Relaxed structures: TaMnIr2

Biaxial strain was applied to TaMnIr2 in the (001) plane. Positive strain is tensile. The atoms and the rest of the lattice relaxed, so that the only stress is the imposed one.

TaMnIr2 (Pmmm), spin-polarized, not the ground state, relaxed in PBEsol (VASP):
{"group": "Pmmm", "cell": {"a": 3.754, "b": 3.876, "c": 3.892}, "sites": [["Ir", "1d", 0.5, 0, 0.5], ["Ir", "1f", 0.5, 0.5, 0], ["Mn", "1g", 0, 0.5, 0.5], ["Ta", "1a", 0, 0, 0]]}

TaMnIr2 (Pmmm), -0.75% biaxial strain in the (001) plane, spin-polarized, not the ground state, relaxed in PBEsol (VASP):
{"group": "Pmmm", "cell": {"a": 3.725, "b": 3.847, "c": 3.925}, "sites": [["Ir", "1d", 0.5, 0, 0.5], ["Ir", "1f", 0.5, 0.5, 0], ["Mn", "1g", 0, 0.5, 0.5], ["Ta", "1a", 0, 0, 0]]}

TaMnIr2 (Pmmm), +0.75% biaxial strain in the (001) plane, spin-polarized, not the ground state, relaxed in PBEsol (VASP):
{"group": "Pmmm", "cell": {"a": 3.782, "b": 3.861, "c": 3.905}, "sites": [["Ir", "1d", 0.5, 0, 0.5], ["Ir", "1f", 0.5, 0.5, 0], ["Mn", "1g", 0, 0.5, 0.5], ["Ta", "1a", 0, 0, 0]]}

TaMnIr2 (Pmmm), +1.5% biaxial strain in the (001) plane, spin-polarized, not the ground state, relaxed in PBEsol (VASP):
{"group": "Pmmm", "cell": {"a": 3.81, "b": 3.831, "c": 3.934}, "sites": [["Ir", "1d", 0.5, 0, 0.5], ["Ir", "1f", 0.5, 0.5, 0], ["Mn", "1g", 0, 0.5, 0.5], ["Ta", "1a", 0, 0, 0]]}

TaMnIr2 (Pmmm), +1.5% biaxial strain in the (001) plane, other dimensions held, spin-polarized, not the ground state, relaxed in PBEsol (VASP):
{"group": "Pmmm", "cell": {"a": 3.81, "b": 3.892, "c": 3.934}, "sites": [["Ir", "1d", 0.5, 0, 0.5], ["Ir", "1f", 0.5, 0.5, 0], ["Mn", "1g", 0, 0.5, 0.5], ["Ta", "1a", 0, 0, 0]]}
